Cu3HgCo4S8 (R-3m)

This crystal was derived from AuCoS2 (R-3m) by replacing Au by Hg, then replacing 75% of the Hg by Cu in an ordered pattern.

Method
Structure relaxed by r2SCAN in the program VASP. Also run on that structure: the hybrid HSE06 (VASP). Relaxed separately: PBEsol (VASP) and the machine-learned potential PET-OMat-S.

Computing times, on virtual CPUs of a shared Intel Xeon server
Method | k-points | One run
r2SCAN (VASP) | 6×6×6 | not given
PBEsol (VASP) | 6×6×6 | not given
HSE06 (VASP) | 6×6×6 | not given
PET-OMat-S | n/a | under 1 s on 1 CPU
PBEsol+DMFT (w2dynamics) | 6×6×6 | 9.2 min on 16 CPUs
One run is the wall time to compute the 16-atom cell from scratch, at fixed geometry with those k-points, plus any analysis of its bands, orbitals and charges, which differs between methods. HSE06 (VASP) takes its exact exchange from every second k-point along each axis. DMFT's k-points and times are for primitive cells, which can have fewer atoms, and one run covers its bands and all the iterations of its loop.

The properties listed below are for a state with no moment on Co. The formation energy's elemental references include the S8 molecule. HSE06 tends to make a metal's bands too wide and its moments too large, so a GGA is often nearer to measurement. The density of states is a broadened average over interpolated bands, and can be 20% or more from the value at the Fermi level itself.

Properties
Method | Formation energy (eV/atom) | Volume per atom (Å³) | Bulk modulus (GPa) | Density of states within 0.4 eV of E_F (states/eV per atom)
r2SCAN | −0.364 | 16.56 | n/a | 0.34
HSE06 | n/a | n/a | n/a | 0.28
PBEsol | −0.338 | 16.03 | n/a | 0.33
PET-OMat-S | −0.287 | 16.78 | 92 | n/a

It has no band gap in r2SCAN, and the states at the Fermi level are mainly Co d. It has none in HSE06 either. Dynamical mean-field theory (PBEsol+DMFT in w2dynamics; U = 7.3 eV and J = 0.88 eV on Co d; a static U of 3 eV on S p) describes the paramagnet at 600 K. Such results depend on U and J, and some true Mott insulators stay metals. The paramagnet is a Fermi liquid. It has a mass enhancement of 1.3 and no large unscreened d moment.

Stability
At 0 K, PET-OMat-S finds it unstable, with imaginary vibration at the zone centre (down to 58i cm⁻¹). Its r2SCAN energy of mixing from HgCoS2 and CuCoS2 in the R-3m structure is +18 meV/atom.

Structure
Trigonal, R-3m (No. 166, hexagonal axes), with a = 6.746 Å, c = 20.170 Å
S 6c (0, 0, 0.3830), 18h (0.3304, 0.1652, 0.0592)
Co 9e (0, 1/2, 0), 3a (0, 0, 0)
Cu 9d (0, 1/2, 1/2)
Hg 3b (0, 0, 1/2)